Relaxed structures: Ba2TiRuO6

In Ba2TiRuO6, one Ba atom in 6 was replaced by Sr or Cs. All runs used one cell of 30 atoms, in which the atoms and the lattice relaxed.

Ba2TiRuO6 (Cmmm), spin-polarized, relaxed in r2SCAN:
{"group": "Cmmm", "cell": {"a": 5.65, "b": 5.651, "c": 8.022}, "sites": [["Ba", "4k", 0, 0, 0.2484], ["O", "4e", 0.25, 0.25, 0], ["O", "4f", 0.25, 0.25, 0.5], ["O", "4l", 0, 0.5, 0.2463], ["Ru", "2c", 0, 0.5, 0.5], ["Ti", "2b", 0, 0.5, 0]]}

Ba2TiRuO6 (started in Cmmm), spin-polarized, relaxed in PBEsol (doubtful):
{"group": "P4/mmm", "cell": {"a": 3.951, "c": 7.977}, "sites": [["Ba", "2h", 0.5, 0.5, 0.2486], ["O", "2e", 0, 0.5, 0.5], ["O", "2f", 0, 0.5, 0], ["O", "2g", 0, 0, 0.2465], ["Ru", "1b", 0, 0, 0.5], ["Ti", "1a", 0, 0, 0]]}

Cs substituting for Ba in Ba2TiRuO6 (Cmmm), 1 in 6, spin-polarized, relaxed in r2SCAN:
{"group": "Cmm2", "cell": {"a": 5.674, "b": 17.011, "c": 8.007}, "sites": [["Ba", "2b", 0, 0.5, 0.7525], ["Ba", "4e", 0, 0.1652, 0.2471], ["Ba", "4e", 0, 0.1676, 0.7529], ["Cs", "2b", 0, 0.5, 0.2518], ["O", "2a", 0, 0, 0.2495], ["O", "2a", 0, 0, 0.7505], ["O", "4c", 0.25, 0.25, 0.4978], ["O", "4c", 0.25, 0.25, 0.9997], ["O", "4e", 0, 0.3296, 0.2492], ["O", "4e", 0, 0.3323, 0.749], ["O", "8f", 0.2438, 0.086, 0.5083], ["O", "8f", 0.2462, 0.0853, 0.9931], ["Ru", "2a", 0, 0, 0.4988], ["Ru", "4e", 0, 0.3335, 0.4996], ["Ti", "2a", 0, 0, 0.9984], ["Ti", "4e", 0, 0.334, 0.0011]]}

Cs substituting for Ba in Ba2TiRuO6 (Cmmm), 1 in 6, spin-polarized, relaxed in PBEsol (doubtful):
{"group": "Cmm2", "cell": {"a": 5.593, "b": 16.768, "c": 8.002}, "sites": [["Ba", "2b", 0, 0.5, 0.7547], ["Ba", "4e", 0, 0.1654, 0.246], ["Ba", "4e", 0, 0.1675, 0.7539], ["Cs", "2b", 0, 0.5, 0.2517], ["O", "2a", 0, 0, 0.2486], ["O", "2a", 0, 0, 0.7498], ["O", "4c", 0.25, 0.25, 0.4996], ["O", "4c", 0.25, 0.25, 0.9992], ["O", "4e", 0, 0.3294, 0.2474], ["O", "4e", 0, 0.3329, 0.7508], ["O", "8f", 0.2442, 0.085, 0.5059], ["O", "8f", 0.2453, 0.085, 0.9935], ["Ru", "2a", 0, 0, 0.5006], ["Ru", "4e", 0, 0.3335, 0.4994], ["Ti", "2a", 0, 0, 0.0021], ["Ti", "4e", 0, 0.3339, 0.0013]]}
